Relaxed structures: Mn2P2O7

Biaxial strain was applied to Mn2P2O7 in the (100) plane. Positive strain is tensile. Indices refer to the conventional cell of the ordered crystal (C2/m). The atoms and the rest of the lattice relaxed, so that the only stress is the imposed one.

Mn2P2O7 (C2/m), spin-polarized, relaxed in LDA (GPAW):
{"group": "C2/m", "cell": {"a": 6.554, "b": 8.445, "c": 4.513, "beta": 102.66}, "sites": [["Mn", "4g", 0, 0.1929, 0], ["O", "2d", 0, 0.5, 0.5], ["O", "4i", 0.1208, 0, 0.2876], ["O", "8j", 0.2287, 0.3492, 0.2224], ["P", "4i", 0.2201, 0.5, 0.4084]]}

Mn2P2O7 (C2/m), -1% biaxial strain in the (100) plane, spin-polarized, relaxed in LDA (GPAW):
{"group": "C2/m", "cell": {"a": 6.595, "b": 8.359, "c": 4.468, "beta": 102.09}, "sites": [["Mn", "4g", 0, 0.1945, 0], ["O", "2d", 0, 0.5, 0.5], ["O", "4i", 0.1225, 0, 0.2856], ["O", "8j", 0.23, 0.3479, 0.223], ["P", "4i", 0.2203, 0.5, 0.4102]]}

Mn2P2O7 (C2/m), -0.5% biaxial strain in the (100) plane, spin-polarized, relaxed in LDA (GPAW):
{"group": "C2/m", "cell": {"a": 6.574, "b": 8.401, "c": 4.491, "beta": 102.37}, "sites": [["Mn", "4g", 0, 0.1937, 0], ["O", "2d", 0, 0.5, 0.5], ["O", "4i", 0.1217, 0, 0.2866], ["O", "8j", 0.2294, 0.3486, 0.2227], ["P", "4i", 0.2202, 0.5, 0.4093]]}

Mn2P2O7 (C2/m), +0.5% biaxial strain in the (100) plane, spin-polarized, relaxed in LDA (GPAW):
{"group": "C2/m", "cell": {"a": 6.535, "b": 8.486, "c": 4.536, "beta": 102.93}, "sites": [["Mn", "4g", 0, 0.1922, 0], ["O", "2d", 0, 0.5, 0.5], ["O", "4i", 0.12, 0, 0.2886], ["O", "8j", 0.228, 0.3499, 0.2222], ["P", "4i", 0.2201, 0.5, 0.4077]]}

Mn2P2O7 (C2/m), +1% biaxial strain in the (100) plane, spin-polarized, relaxed in LDA (GPAW):
{"group": "C2/m", "cell": {"a": 6.515, "b": 8.528, "c": 4.559, "beta": 103.21}, "sites": [["Mn", "4g", 0, 0.1915, 0], ["O", "2d", 0, 0.5, 0.5], ["O", "4i", 0.1192, 0, 0.2895], ["O", "8j", 0.2274, 0.3505, 0.222], ["P", "4i", 0.22, 0.5, 0.4069]]}

Mn2P2O7 (C2/m), +1% biaxial strain in the (100) plane, other dimensions held, spin-polarized, relaxed in LDA (GPAW):
{"group": "C2/m", "cell": {"a": 6.558, "b": 8.528, "c": 4.559, "beta": 102.77}, "sites": [["Mn", "4g", 0, 0.1916, 0], ["O", "2d", 0, 0.5, 0.5], ["O", "4i", 0.1211, 0, 0.2902], ["O", "8j", 0.2274, 0.3505, 0.2222], ["P", "4i", 0.2195, 0.5, 0.4074]]}
